Relaxed structures: K2SiF6

The outermost plane of F on both faces of a (110) film of K2SiF6 was replaced by H or Br. The film has 36 atoms in its cell. They relaxed, at the in-plane lattice that an earlier step gave it.

A (110) film of K2SiF6, about 12 Å thick, relaxed in PBE (GPAW):
36
Lattice="8.2607 0 0 0 5.8412 0 0 0 24.1948" pbc="T T F"
F 4.13 1.667 6.591
F 4.13 4.174 6.591
Si 4.13 2.921 7.748
K 2.24 0 7.796
K 6.02 0 7.796
F 2.403 2.921 7.805
F 5.858 2.921 7.805
F 4.13 1.704 9.017
F 4.13 4.138 9.017
F 0 1.214 9.328
F 0 4.628 9.328
Si 0 0 10.557
F 1.728 0 10.567
F 6.533 0 10.567
K 2.086 2.921 10.641
K 6.174 2.921 10.641
F 0 1.224 11.776
F 0 4.617 11.776
F 4.13 1.697 12.419
F 4.13 4.145 12.419
K 2.044 0 13.554
K 6.217 0 13.554
F 2.403 2.921 13.627
Si 4.13 2.921 13.637
F 5.858 2.921 13.627
F 4.13 1.707 14.867
F 4.13 4.134 14.867
F 0 1.217 15.177
F 0 4.624 15.177
Si 0 0 16.447
F 1.727 0 16.39
F 6.533 0 16.39
K 1.89 2.921 16.398
K 6.371 2.921 16.398
F 0 1.254 17.603
F 0 4.588 17.603

A (110) film of K2SiF6, about 12 Å thick, with H for the outermost F, relaxed in PBE (GPAW):
36
Lattice="8.2607 0 0 0 5.8412 0 0 0 24.0072" pbc="T T F"
H 4.13 1.756 6.487
H 4.13 4.085 6.487
Si 4.13 2.921 7.499
F 2.37 2.921 7.61
F 5.891 2.921 7.61
K 2.234 0 7.808
K 6.027 0 7.808
F 4.13 1.7 8.829
F 4.13 4.141 8.829
F 0 1.212 9.279
F 0 4.629 9.279
Si 0 0 10.517
F 1.729 0 10.517
F 6.532 0 10.517
K 2.118 2.921 10.488
K 6.143 2.921 10.488
F 0 1.224 11.727
F 0 4.617 11.727
F 4.13 1.696 12.28
F 4.13 4.145 12.28
K 2.012 0 13.52
K 6.248 0 13.52
F 2.402 2.921 13.49
Si 4.13 2.921 13.491
F 5.859 2.921 13.49
F 4.13 1.709 14.728
F 4.13 4.132 14.728
F 0 1.221 15.178
F 0 4.62 15.178
K 1.896 2.921 16.2
K 6.364 2.921 16.2
F 1.76 0 16.397
F 6.5 0 16.397
Si 0 0 16.509
H 0 1.164 17.52
H 0 4.677 17.52

A (110) film of K2SiF6, about 12 Å thick, with Br for the outermost F, relaxed in PBE (GPAW):
36
Lattice="8.2607 0 0 0 5.8412 0 0 0 24.0072" pbc="T T F"
Br 4.13 1.44 5.744
Br 4.13 4.401 5.744
Si 4.13 2.921 7.543
K 2.08 0 7.715
K 6.18 0 7.715
F 2.395 2.921 7.665
F 5.866 2.921 7.665
F 4.13 1.674 8.768
F 4.13 4.167 8.768
F 0 1.217 9.315
F 0 4.624 9.315
Si 0 0 10.549
F 1.726 0 10.546
F 6.535 0 10.546
K 2.093 2.921 10.501
K 6.168 2.921 10.501
F 0 1.223 11.762
F 0 4.618 11.762
F 4.13 1.697 12.245
F 4.13 4.144 12.245
K 2.038 0 13.506
K 6.223 0 13.506
F 2.405 2.921 13.461
Si 4.13 2.921 13.458
F 5.856 2.921 13.461
F 4.13 1.704 14.692
F 4.13 4.138 14.692
F 0 1.246 15.239
F 0 4.595 15.239
F 1.735 0 16.342
F 6.525 0 16.342
K 2.05 2.921 16.292
K 6.211 2.921 16.292
Si 0 0 16.464
Br 0 1.48 18.263
Br 0 4.361 18.263
